Relaxed structures: La2NiTiO6

Films of La2NiTiO6 with (11-20) faces were cut to different thicknesses. Each has the bulk's composition, and bare surfaces. The in-plane lattice was held at the bulk's, and all atoms relaxed.

The (11-20) surface of La2NiTiO6 (R-3), 5.6 Å film, spin-polarized, not the ground state, relaxed in HSE06:
20
Lattice="5.4927 0.0138 0 -0.1962 7.8276 0 0 0 18.2345" pbc="T T F"
O 3.915 7.771 6.644
O 0.795 3.876 6.87
La 5.248 2.024 7.61
La 5.322 5.87 7.609
Ti 2.665 7.788 7.915
O 2.345 5.904 8.047
O 2.817 1.914 8.093
Ni 2.346 3.892 8.066
O 0.951 0.098 8.204
O 4.266 4.063 8.781
O 3.679 7.699 9.453
O 1.697 3.823 10.03
O 5.324 2.02 10.142
Ni 0.302 0.029 10.168
O 0.107 5.844 10.187
Ti 5.28 3.973 10.32
La 2.892 1.911 10.624
La 2.623 5.892 10.625
O 1.853 0.044 11.364
O 4.03 3.991 11.59

The (11-20) surface of La2NiTiO6 (R-3), 5.6 Å film, spin-polarized, not the ground state, relaxed in PBEsol:
20
Lattice="5.4455 0.0003 0 -0.2136 7.7731 0 0 0 18.2345" pbc="T T F"
O 0.799 3.896 6.768
O 4.276 7.755 6.786
La 0.042 1.997 7.732
La -0.068 5.783 7.727
O 2.697 1.892 7.767
Ni 2.425 3.883 7.838
O 2.504 5.886 7.849
Ti 3.001 0.005 7.854
O 1.144 0.032 8.66
O 4.217 3.877 8.756
O 3.845 0.009 9.478
O 1.472 3.854 9.574
Ni 0.191 0.004 10.397
Ti 5.061 3.882 10.381
O -0.101 5.774 10.386
La 2.574 1.89 10.503
O 5.365 1.995 10.467
La 2.47 5.877 10.507
O 3.572 3.905 11.448
O 1.604 7.764 11.466

The (11-20) surface of La2NiTiO6 (R-3), 5.6 Å film, spin-polarized, not the ground state, relaxed in r2SCAN:
20
Lattice="5.4985 0.0146 0 -0.1952 7.835 0 0 0 18.2345" pbc="T T F"
O 4.215 7.8 6.724
O 0.81 3.898 6.794
La 5.446 2.024 7.683
La -0.076 5.854 7.668
O 2.815 1.921 7.858
Ni 2.436 3.913 7.893
O 2.472 5.931 7.876
Ti 2.787 7.828 7.868
O 1.097 0.074 8.527
O 4.279 4.001 8.768
O 3.676 7.774 9.466
O 1.555 3.851 9.708
Ni 0.216 0.012 10.342
O 5.335 2.018 10.376
Ti 5.167 3.946 10.367
O -0.015 5.829 10.358
La 2.704 1.916 10.551
La 2.532 5.906 10.567
O 1.841 0.027 11.44
O 3.74 3.974 11.51

The (11-20) surface of La2NiTiO6 (R-3), 8.3 Å film, spin-polarized, not the ground state, relaxed in HSE06:
30
Lattice="5.4927 0.0138 0 -0.1962 7.8276 0 0 0 21.0102" pbc="T T F"
O 4.45 0.035 6.789
O 0.773 3.972 6.755
O 2.564 1.88 7.66
La 0.068 1.986 7.674
La 5.335 5.803 7.73
Ni 2.495 3.9 7.757
Ti 2.966 0.035 7.855
O 2.749 5.913 7.899
O 0.929 7.755 8.643
O 4.317 3.709 8.871
O 3.787 0.187 9.469
O 1.533 3.937 9.487
O 5.169 5.836 10.342
Ni 0 0 10.505
La 2.652 2.016 10.534
Ti -0.098 3.914 10.505
La 2.645 5.825 10.476
O 0.127 2.005 10.668
O 3.764 3.905 11.523
O 1.51 7.654 11.541
O 0.979 4.132 12.139
O 4.368 0.087 12.367
O 2.547 1.928 13.111
Ti 2.33 7.807 13.156
La -0.039 2.038 13.28
Ni 2.801 3.941 13.254
La 5.229 5.855 13.336
O 2.732 5.961 13.35
O 0.847 7.807 14.221
O 4.524 3.869 14.256

The (11-20) surface of La2NiTiO6 (R-3), 8.3 Å film, spin-polarized, not the ground state, relaxed in PBEsol:
30
Lattice="5.4455 0.0003 0 -0.2136 7.7731 0 0 0 21.0102" pbc="T T F"
O 0.784 3.934 6.772
O 4.262 7.751 6.817
O 2.621 1.884 7.639
La 0.052 1.987 7.711
Ti 2.95 0.028 7.847
Ni 2.472 3.866 7.778
La -0.122 5.762 7.77
O 2.594 5.869 7.904
O 1.123 0.013 8.717
O 4.254 3.733 8.872
O 3.772 0.137 9.477
O 1.528 3.85 9.478
O 5.204 5.799 10.344
Ni 0 0 10.505
La 2.633 1.971 10.532
Ti -0.107 3.887 10.505
La 2.599 5.803 10.478
O 0.028 1.975 10.666
O 3.704 3.923 11.533
O 1.46 7.637 11.533
O 0.978 4.041 12.138
O 4.109 7.76 12.293
O 2.638 1.905 13.106
La 5.354 2.011 13.24
Ni 2.76 3.907 13.232
Ti 2.282 7.746 13.163
La 5.179 5.786 13.299
O 2.611 5.89 13.371
O 0.97 0.023 14.193
O 4.448 3.839 14.238

The (11-20) surface of La2NiTiO6 (R-3), 8.3 Å film, spin-polarized, not the ground state, relaxed in r2SCAN:
30
Lattice="5.4985 0.0146 0 -0.1952 7.835 0 0 0 21.0102" pbc="T T F"
O 0.793 3.965 6.754
O 4.29 7.846 6.789
O 2.624 1.897 7.66
La 0.055 1.998 7.686
La -0.121 5.803 7.735
Ti 2.975 0.031 7.842
Ni 2.508 3.908 7.76
O 2.681 5.923 7.878
O 0.938 7.811 8.682
O 4.309 3.768 8.865
O 3.803 0.15 9.468
O 1.54 3.917 9.474
O 5.236 5.851 10.366
Ni 0 0 10.505
La 2.663 2.006 10.527
Ti -0.098 3.918 10.505
La 2.64 5.844 10.483
O 0.068 1.998 10.644
O 3.764 3.932 11.536
O 1.5 7.7 11.542
O 0.994 4.082 12.146
O 4.365 0.039 12.329
O 2.622 1.927 13.133
Ti 2.328 7.819 13.168
La 5.424 2.047 13.275
Ni 2.795 3.942 13.251
La 5.248 5.851 13.324
O 2.679 5.952 13.35
O 1.013 0.004 14.221
O 4.51 3.884 14.256

The (11-20) surface of La2NiTiO6 (R-3), 11.1 Å film, spin-polarized, not the ground state, relaxed in HSE06:
40
Lattice="5.4927 0.0138 0 -0.1962 7.8276 0 0 0 23.7859" pbc="T T F"
O 0.762 3.964 6.765
O 4.27 7.832 6.773
O 2.569 1.866 7.599
La 0.065 1.97 7.661
La 5.333 5.794 7.735
Ti 2.978 0.035 7.836
Ni 2.485 3.881 7.771
O 2.753 5.9 7.918
O 0.955 7.763 8.655
O 4.294 3.645 8.898
O 3.817 0.216 9.432
O 1.521 3.9 9.506
O 5.169 5.815 10.266
La 2.649 2.003 10.539
Ti 5.357 3.92 10.516
La 2.633 5.843 10.466
Ni -0.139 7.804 10.472
O 0.138 1.992 10.729
O 3.746 3.935 11.577
O 1.53 7.575 11.638
O 0.923 4.173 12.148
O 4.198 7.827 12.209
O 2.51 1.928 13.056
La -0.001 1.917 13.247
Ti 2.784 0.014 13.27
Ni 2.591 3.944 13.314
La 5.312 5.919 13.319
O 2.776 5.947 13.52
O 1.127 0.021 14.279
O 4.324 3.718 14.354
O 3.846 0.289 14.888
O 1.497 3.985 15.131
Ti 5.162 3.899 15.95
O 5.192 5.862 15.868
Ni 0.163 0.039 16.014
La 2.583 1.951 16.125
La 2.612 5.968 16.051
O 0.079 2.055 16.187
O 3.675 3.93 17.013
O 1.69 7.784 17.021

The (11-20) surface of La2NiTiO6 (R-3), 11.1 Å film, spin-polarized, not the ground state, relaxed in PBEsol:
40
Lattice="5.4455 0.0003 0 -0.2136 7.7731 0 0 0 23.7859" pbc="T T F"
O 0.781 3.927 6.785
O 4.283 7.737 6.813
O 2.603 1.862 7.599
La 0.069 1.965 7.71
Ti 2.97 0.022 7.844
Ni 2.468 3.843 7.798
La -0.131 5.741 7.776
O 2.64 5.85 7.926
O 0.945 7.765 8.738
O 4.237 3.652 8.899
O 3.808 0.177 9.459
O 1.511 3.837 9.496
O 5.165 5.781 10.282
La 2.616 1.957 10.534
Ti 5.291 3.88 10.525
La 2.586 5.805 10.473
Ni -0.155 7.754 10.489
O 0.085 1.966 10.737
O 3.689 3.927 11.589
O 1.479 7.541 11.639
O 0.923 4.118 12.147
O 4.158 7.733 12.197
O 2.531 1.921 13.049
Ti 2.771 0.007 13.26
La 0 1.93 13.252
Ni 2.558 3.905 13.297
La 5.262 5.855 13.313
O 2.683 5.879 13.504
O 1.105 0.05 14.29
O 4.254 3.71 14.327
O 3.824 0.235 14.887
O 1.457 3.895 15.048
Ti 5.092 3.865 15.942
O 5.208 5.81 15.86
Ni 0.148 0.043 15.988
La 2.534 5.919 16.01
La 2.547 1.922 16.076
O 0.013 2.024 16.187
O 3.565 3.923 16.973
O 1.621 7.733 17.001

The (11-20) surface of La2NiTiO6 (R-3), 11.1 Å film, spin-polarized, not the ground state, relaxed in r2SCAN:
40
Lattice="5.4985 0.0146 0 -0.1952 7.835 0 0 0 23.7859" pbc="T T F"
O 0.788 3.963 6.761
O 4.311 7.824 6.774
O 2.617 1.881 7.596
La 0.065 1.981 7.67
La -0.126 5.791 7.737
Ti 2.992 0.032 7.826
Ni 2.503 3.888 7.772
O 2.708 5.908 7.899
O 0.971 7.809 8.693
O 4.29 3.691 8.887
O 3.838 0.192 9.435
O 1.527 3.888 9.488
O 5.215 5.834 10.285
La 2.654 1.991 10.532
Ti 5.36 3.927 10.515
La 2.628 5.855 10.471
Ni -0.138 7.816 10.476
O 0.105 1.989 10.716
O 3.749 3.953 11.587
O 1.519 7.609 11.637
O 0.937 4.151 12.149
O 4.205 7.822 12.199
O 2.547 1.936 13.07
Ti 2.79 0.013 13.271
La -0.003 1.934 13.254
Ni 2.594 3.944 13.31
La 5.327 5.92 13.315
O 2.74 5.94 13.501
O 1.125 0.037 14.298
O 4.312 3.748 14.351
O 3.86 0.248 14.899
O 1.486 3.951 15.093
O 5.247 5.866 15.887
Ni 0.149 0.037 16.014
Ti 5.158 3.907 15.96
La 2.582 5.969 16.048
La 2.586 1.944 16.116
O 0.035 2.044 16.19
O 3.644 3.95 17.012
O 1.668 7.797 17.025
